Relaxed structures: Ba2ZrTe4

In Ba2ZrTe4, every Zr atom was replaced by Ti, Sn or Hf. Each began in the structure of Ba2ZrTe4, and the atoms and the lattice relaxed within its symmetry.

Ba2ZrTe4 (I4/mmm), unstable to distortion according to a learned potential, relaxed in RPBE (SIESTA):
{"group": "I4/mmm", "cell": {"a": 5.628, "c": 17.762}, "sites": [["Ba", "4e", 0, 0, 0.361], ["Te", "4c", 0, 0.5, 0], ["Te", "4e", 0, 0, 0.1671], ["Zr", "2a", 0, 0, 0]]}

Ba2HfTe4 (I4/mmm), unstable to distortion according to a learned potential, relaxed in PBEsol (VASP):
{"group": "I4/mmm", "cell": {"a": 5.482, "c": 17.216}, "sites": [["Ba", "4e", 0, 0, 0.3615], ["Hf", "2a", 0, 0, 0], ["Te", "4c", 0, 0.5, 0], ["Te", "4e", 0, 0, 0.1673]]}

Ba2HfTe4 (I4/mmm), unstable to distortion according to a learned potential, relaxed in RPBE (SIESTA):
{"group": "I4/mmm", "cell": {"a": 5.605, "c": 17.742}, "sites": [["Ba", "4e", 0, 0, 0.3607], ["Hf", "2a", 0, 0, 0], ["Te", "4c", 0, 0.5, 0], ["Te", "4e", 0, 0, 0.1661]]}

Ba2TiTe4 (I4/mmm), held on the lattice of Ba2ZrTe4, relaxed in PBEsol (VASP):
{"group": "I4/mmm", "cell": {"a": 5.51, "c": 17.238}, "sites": [["Ba", "4e", 0, 0, 0.362], ["Te", "4c", 0, 0.5, 0], ["Te", "4e", 0, 0, 0.1632], ["Ti", "2a", 0, 0, 0]]}
